Relaxed structures: Ta2AlC

One point defect at a time was put into Ta2AlC: C vacancy; Ta interstitial; H interstitial. The perfect cell has 28 atoms. Its lattice was held, and the atoms relaxed.

Ta2AlC (R3m), relaxed in PBEsol:
{"group": "R3m", "cell": {"a": 3.06, "c": 20.895}, "sites": [["Al", "3a", 0, 0, 0.5603], ["C", "3a", 0, 0, 0.3925], ["Ta", "3a", 0, 0, 0.7859], ["Ta", "3a", 0, 0, 0.9996]]}

A neutral C vacancy in Ta2AlC (R3m), 28-atom cell, relaxed in r2SCAN:
{"group": "R3", "cell": {"a": 8.119, "c": 21.008}, "sites": [["Al", "3a", 0, 0, 0.2746], ["Al", "9b", 0.0461, 0.8074, 0.9406], ["Al", "9b", 0.1368, 0.4234, 0.2751], ["C", "9b", 0.0471, 0.8097, 0.7733], ["C", "9b", 0.1429, 0.4295, 0.1066], ["Ta", "3a", 0, 0, 0.5012], ["Ta", "3a", 0, 0, 0.7136], ["Ta", "9b", 0.0466, 0.8078, 0.3811], ["Ta", "9b", 0.0475, 0.8107, 0.167], ["Ta", "9b", 0.1413, 0.4273, 0.4996], ["Ta", "9b", 0.1463, 0.4328, 0.7141]]}

A neutral C vacancy in Ta2AlC (R3m), 28-atom cell, relaxed in PBEsol:
{"group": "R3", "cell": {"a": 8.096, "c": 20.895}, "sites": [["Al", "3a", 0, 0, 0.7255], ["Al", "9b", 0.0469, 0.2427, 0.3917], ["Al", "9b", 0.1409, 0.7129, 0.7261], ["C", "9b", 0.0473, 0.2377, 0.5599], ["C", "9b", 0.143, 0.7141, 0.8933], ["Ta", "3a", 0, 0, 0.2861], ["Ta", "3a", 0, 0, 0.4993], ["Ta", "9b", 0.0468, 0.2339, 0.9525], ["Ta", "9b", 0.0474, 0.2393, 0.1672], ["Ta", "9b", 0.1413, 0.7134, 0.2854], ["Ta", "9b", 0.1442, 0.714, 0.4999]]}

A neutral Ta interstitial in Ta2AlC (R3m), 28-atom cell, relaxed in r2SCAN (doubtful: the cell, or its vacuum, may be too small for this result):
{"group": "R3", "cell": {"a": 8.119, "c": 21.008}, "sites": [["Al", "3a", 0, 0, 0.5593], ["Al", "9b", 0.0408, 0.7938, 0.8904], ["Al", "9b", 0.0649, 0.3604, 0.224], ["C", "3a", 0, 0, 0.3954], ["C", "9b", 0.0461, 0.8078, 0.0571], ["C", "9b", 0.1471, 0.4304, 0.3911], ["Ta", "3a", 0, 0, 0.2234], ["Ta", "3a", 0, 0, 0.7861], ["Ta", "3a", 0, 0, 0.9937], ["Ta", "9b", 0.0478, 0.8137, 0.6621], ["Ta", "9b", 0.0478, 0.8101, 0.454], ["Ta", "9b", 0.1472, 0.4285, 0.7801], ["Ta", "9b", 0.1477, 0.4306, 0.0023]]}

A neutral Ta interstitial in Ta2AlC (R3m), 28-atom cell, relaxed in PBEsol (doubtful: the cell, or its vacuum, may be too small for this result):
{"group": "R3", "cell": {"a": 8.096, "c": 20.895}, "sites": [["Al", "3a", 0, 0, 0.441], ["Al", "9b", 0.0265, 0.3991, 0.1091], ["Al", "9b", 0.1269, 0.707, 0.7762], ["C", "3a", 0, 0, 0.6047], ["C", "9b", 0.0502, 0.2363, 0.2756], ["C", "9b", 0.1408, 0.7125, 0.6098], ["Ta", "3a", 0, 0, 0.0057], ["Ta", "3a", 0, 0, 0.2142], ["Ta", "3a", 0, 0, 0.7766], ["Ta", "9b", 0.0501, 0.2357, 0.6642], ["Ta", "9b", 0.0515, 0.2378, 0.8867], ["Ta", "9b", 0.143, 0.7145, 0.2132], ["Ta", "9b", 0.1471, 0.7146, 0.0041]]}

A neutral H interstitial in Ta2AlC (R3m), 28-atom cell, relaxed in r2SCAN:
{"group": "R3", "cell": {"a": 8.119, "c": 21.008}, "sites": [["Al", "3a", 0, 0, 0.5608], ["Al", "9b", 0.0508, 0.8, 0.2284], ["Al", "9b", 0.1435, 0.4291, 0.5607], ["C", "3a", 0, 0, 0.3922], ["C", "9b", 0.0478, 0.8101, 0.0596], ["C", "9b", 0.1441, 0.4283, 0.3925], ["H", "3a", 0, 0, 0.1613], ["Ta", "3a", 0, 0, 0.7864], ["Ta", "3a", 0, 0, 0.9995], ["Ta", "9b", 0.0484, 0.8107, 0.4527], ["Ta", "9b", 0.0488, 0.8107, 0.6668], ["Ta", "9b", 0.1417, 0.4274, 0.7873], ["Ta", "9b", 0.1432, 0.4287, 0.9991]]}

A neutral H interstitial in Ta2AlC (R3m), 28-atom cell, relaxed in PBEsol:
{"group": "R3", "cell": {"a": 8.096, "c": 20.895}, "sites": [["Al", "3a", 0, 0, 0.4394], ["Al", "9b", 0.0473, 0.2375, 0.1061], ["Al", "9b", 0.1341, 0.7171, 0.4384], ["C", "3a", 0, 0, 0.6077], ["C", "9b", 0.049, 0.2383, 0.2741], ["C", "9b", 0.1433, 0.7144, 0.607], ["H", "3a", 0, 0, 0.8372], ["Ta", "3a", 0, 0, 0.0003], ["Ta", "3a", 0, 0, 0.2139], ["Ta", "9b", 0.0477, 0.239, 0.8799], ["Ta", "9b", 0.0477, 0.238, 0.6672], ["Ta", "9b", 0.144, 0.7154, 0.9997], ["Ta", "9b", 0.144, 0.7151, 0.2143]]}
